Tetragonal Ta3VMn2Os2 from first principles

This crystal was modelled from Ta2MnRu (P4/mmm) by replacing Ru by Os, then replacing 25% of the Ta by V in an ordered pattern.

Method
We optimised the atoms and lattice with plane-wave r2SCAN in VASP, keeping the symmetry. We then ran RPA@r2SCAN (VASP) on the result. For comparison we relaxed it with PBEsol (VASP).

Computing times, on virtual CPUs of a shared Intel Xeon server
Method | k-points | One run
r2SCAN (VASP) | 9×9×9 | not given
r2SCAN (GPAW) | 9×9×9 | 9 min on 8 CPUs
PBEsol (VASP) | 9×9×9 | not given
MS-PBEl (VASP) | 9×9×9 | not given
RPA@r2SCAN (VASP) | n/a | not given
One run is the wall time to compute the 8-atom cell from scratch, at fixed geometry with those k-points, plus any analysis of its bands, orbitals and charges, which differs between methods. The RPA's time for a cell covers about twenty starts of its program, on the primitive cell and several k-meshes, which count as one run.

The properties listed below are for a state with no moment on Mn. The formation energy's elemental references include antiferromagnetic fcc Mn. The RPA's numerical error is about 5 meV per atom in a crystal with a clear gap and 15 in one without, or at times three times that, so it doesn't resolve smaller differences. Its formation energies count from magnetic elements whose own energies can be 0.1 to 0.2 eV per atom off. The density of states is a broadened average over interpolated bands, and can be 20% or more from the value at the Fermi level itself.

Structure
The crystal is tetragonal (I4mm). Its primitive cell in extended XYZ format, in Å:
8
Lattice="-3.0655 3.0655 0 -3.0655 -3.0655 0 3.0655 0 6.1806" pbc="T T T"
Mn -1.533 -1.533 0.027
Mn -1.533 1.533 0.027
Os -1.533 -1.533 3.066
Os -1.533 1.533 3.066
V 0 0 1.427
Ta -3.066 0 1.479
Ta 0 0 4.7
Ta -3.066 0 4.75

Properties
Property | r2SCAN | PBEsol | RPA@r2SCAN
Formation energy (eV/atom) | −0.231 | −0.258 | −0.284
Volume per atom (Å³) | 14.52 | 14.26 | n/a
Density of states within 0.4 eV of E_F (states/eV per atom) | 0.82 | 1.06 | n/a

It has no band gap in r2SCAN, and the states at the Fermi level are mainly V d, Mn d and Ta d.

Stability
At 0 K, the machine-learned potential MACE-MPA-0 finds no imaginary vibration in a supercell of 64 atoms. Its r2SCAN energy of mixing from Ta2MnOs and V2MnOs in the P4/mmm structure is +26 meV/atom. In RPA@r2SCAN (VASP), at the r2SCAN geometry, this crystal's energy of mixing from Ta2MnOs and V2MnOs in the P4/mmm structure is 8.5 meV/atom. Between two structures, the frozen 4f shell of Ta can add up to 5 meV per atom for each 1% by which their volumes differ.